Relaxed structures: WSSe

One point defect at a time was put into a sheet of WSSe: S vacancy; W vacancy. The perfect cell has 36 atoms. Its lattice was held, and the atoms relaxed.

A neutral W vacancy in a sheet of WSSe, 36-atom cell, relaxed in PBEsol (GPAW):
35
Lattice="9.6202 5.5542 0 -9.6202 5.5542 0 0 0 16.2582" pbc="T T F"
S -1.677 0.968 6.495
S 1.677 0.968 6.495
S -6.444 3.721 6.516
S -3.247 3.726 6.522
S 0 3.667 6.516
S 3.247 3.726 6.522
S 6.444 3.721 6.516
S -1.604 6.433 6.522
S 1.604 6.433 6.522
S -4.77 6.503 6.522
S 4.77 6.503 6.522
S 0 9.172 6.495
W -1.644 2.755 8.019
W 1.644 2.755 8.019
W -6.412 5.6 8.019
W 6.412 5.6 8.019
W -1.564 8.307 8.019
W 1.564 8.307 8.019
W -4.836 2.792 8.057
W 4.836 2.792 8.057
W 0 5.524 8.057
W -3.207 5.554 8.07
W 3.207 5.554 8.07
Se -1.559 0.9 9.713
Se 1.559 0.9 9.713
Se -6.458 3.729 9.733
Se 0 3.651 9.733
Se 6.458 3.729 9.733
Se 0 9.308 9.713
Se -3.216 3.698 9.767
Se 3.216 3.698 9.767
Se -4.81 6.49 9.767
Se -1.594 6.475 9.767
Se 1.594 6.475 9.767
Se 4.81 6.49 9.767
